Relaxed structures: TiSe2

In a sheet of TiSe2, every Ti atom was replaced by Zr or Hf. Each began in the structure of TiSe2, and the atoms and the in-plane lattice relaxed within its symmetry.

A sheet of ZrSe2, held on the lattice of TiSe2, relaxed in PBEsol (Quantum ESPRESSO):
3
Lattice="3.4626 0 0 -1.7313 2.9987 0 0 0 16.1086" pbc="T T F"
Se 1.731 1 6.34
Zr 0 0 8.054
Se 0 1.999 9.769
